Relaxed structures: Ga5Al2P3Sb4

In Ga5Al2P3Sb4, every P atom was replaced by N or As. Each began in the structure of Ga5Al2P3Sb4, and the atoms and the lattice relaxed within its symmetry.

Ga5Al2P3Sb4 (R3m), relaxed in SOGGA (VASP):
{"group": "R3m", "cell": {"a": 4.114, "c": 70.629}, "sites": [["Al", "3a", 0, 0, 0.0012], ["Al", "3a", 0, 0, 0.1377], ["Ga", "3a", 0, 0, 0.2918], ["Ga", "3a", 0, 0, 0.4284], ["Ga", "3a", 0, 0, 0.5738], ["Ga", "3a", 0, 0, 0.7105], ["Ga", "3a", 0, 0, 0.8561], ["P", "3a", 0, 0, 0.1044], ["P", "3a", 0, 0, 0.6771], ["P", "3a", 0, 0, 0.9677], ["Sb", "3a", 0, 0, 0.2544], ["Sb", "3a", 0, 0, 0.3911], ["Sb", "3a", 0, 0, 0.5368], ["Sb", "3a", 0, 0, 0.8191]]}

Ga5Al2As3Sb4 (R3m), relaxed in r2SCAN (VASP):
{"group": "R3m", "cell": {"a": 4.209, "c": 72.048}, "sites": [["Al", "3a", 0, 0, 0.8603], ["Al", "3a", 0, 0, 0.9991], ["As", "3a", 0, 0, 0.0333], ["As", "3a", 0, 0, 0.3224], ["As", "3a", 0, 0, 0.8944], ["Ga", "3a", 0, 0, 0.1435], ["Ga", "3a", 0, 0, 0.2882], ["Ga", "3a", 0, 0, 0.427], ["Ga", "3a", 0, 0, 0.5716], ["Ga", "3a", 0, 0, 0.7105], ["Sb", "3a", 0, 0, 0.1802], ["Sb", "3a", 0, 0, 0.4637], ["Sb", "3a", 0, 0, 0.6084], ["Sb", "3a", 0, 0, 0.7473]]}

Ga5Al2As3Sb4 (R3m), relaxed in PBEsol (VASP):
{"group": "R3m", "cell": {"a": 4.202, "c": 71.915}, "sites": [["Al", "3a", 0, 0, 0.8604], ["Al", "3a", 0, 0, 0.9991], ["As", "3a", 0, 0, 0.0334], ["As", "3a", 0, 0, 0.3224], ["As", "3a", 0, 0, 0.8946], ["Ga", "3a", 0, 0, 0.1435], ["Ga", "3a", 0, 0, 0.2882], ["Ga", "3a", 0, 0, 0.427], ["Ga", "3a", 0, 0, 0.5716], ["Ga", "3a", 0, 0, 0.7104], ["Sb", "3a", 0, 0, 0.1801], ["Sb", "3a", 0, 0, 0.4636], ["Sb", "3a", 0, 0, 0.6084], ["Sb", "3a", 0, 0, 0.7472]]}

Ga5Al2As3Sb4 (R3m), relaxed in SOGGA (VASP):
{"group": "R3m", "cell": {"a": 4.184, "c": 71.64}, "sites": [["Al", "3a", 0, 0, 0.0009], ["Al", "3a", 0, 0, 0.1395], ["As", "3a", 0, 0, 0.1053], ["As", "3a", 0, 0, 0.6776], ["As", "3a", 0, 0, 0.9665], ["Ga", "3a", 0, 0, 0.2897], ["Ga", "3a", 0, 0, 0.4284], ["Ga", "3a", 0, 0, 0.573], ["Ga", "3a", 0, 0, 0.7118], ["Ga", "3a", 0, 0, 0.8565], ["Sb", "3a", 0, 0, 0.2528], ["Sb", "3a", 0, 0, 0.3916], ["Sb", "3a", 0, 0, 0.5364], ["Sb", "3a", 0, 0, 0.82]]}

Ga5Al2As3Sb4 (R3m), held on the lattice of Ga5Al2P3Sb4, relaxed in r2SCAN (VASP):
{"group": "R3m", "cell": {"a": 4.142, "c": 71.059}, "sites": [["Al", "3a", 0, 0, 0.8604], ["Al", "3a", 0, 0, 0.9991], ["As", "3a", 0, 0, 0.0334], ["As", "3a", 0, 0, 0.3225], ["As", "3a", 0, 0, 0.8946], ["Ga", "3a", 0, 0, 0.1435], ["Ga", "3a", 0, 0, 0.2882], ["Ga", "3a", 0, 0, 0.427], ["Ga", "3a", 0, 0, 0.5716], ["Ga", "3a", 0, 0, 0.7104], ["Sb", "3a", 0, 0, 0.1801], ["Sb", "3a", 0, 0, 0.4636], ["Sb", "3a", 0, 0, 0.6084], ["Sb", "3a", 0, 0, 0.7472]]}

Ga5Al2As3Sb4 (R3m), held on the lattice of Ga5Al2P3Sb4, relaxed in PBEsol (VASP):
{"group": "R3m", "cell": {"a": 4.131, "c": 70.887}, "sites": [["Al", "3a", 0, 0, 0.0009], ["Al", "3a", 0, 0, 0.1395], ["As", "3a", 0, 0, 0.1052], ["As", "3a", 0, 0, 0.6775], ["As", "3a", 0, 0, 0.9666], ["Ga", "3a", 0, 0, 0.2897], ["Ga", "3a", 0, 0, 0.4284], ["Ga", "3a", 0, 0, 0.573], ["Ga", "3a", 0, 0, 0.7118], ["Ga", "3a", 0, 0, 0.8565], ["Sb", "3a", 0, 0, 0.2529], ["Sb", "3a", 0, 0, 0.3917], ["Sb", "3a", 0, 0, 0.5365], ["Sb", "3a", 0, 0, 0.82]]}

Ga5Al2As3Sb4 (R3m), held on the lattice of Ga5Al2P3Sb4, relaxed in SOGGA (VASP):
{"group": "R3m", "cell": {"a": 4.114, "c": 70.631}, "sites": [["Al", "3a", 0, 0, 0.8606], ["Al", "3a", 0, 0, 0.9991], ["As", "3a", 0, 0, 0.0335], ["As", "3a", 0, 0, 0.3225], ["As", "3a", 0, 0, 0.8949], ["Ga", "3a", 0, 0, 0.1435], ["Ga", "3a", 0, 0, 0.2883], ["Ga", "3a", 0, 0, 0.4269], ["Ga", "3a", 0, 0, 0.5716], ["Ga", "3a", 0, 0, 0.7102], ["Sb", "3a", 0, 0, 0.18], ["Sb", "3a", 0, 0, 0.4635], ["Sb", "3a", 0, 0, 0.6084], ["Sb", "3a", 0, 0, 0.747]]}
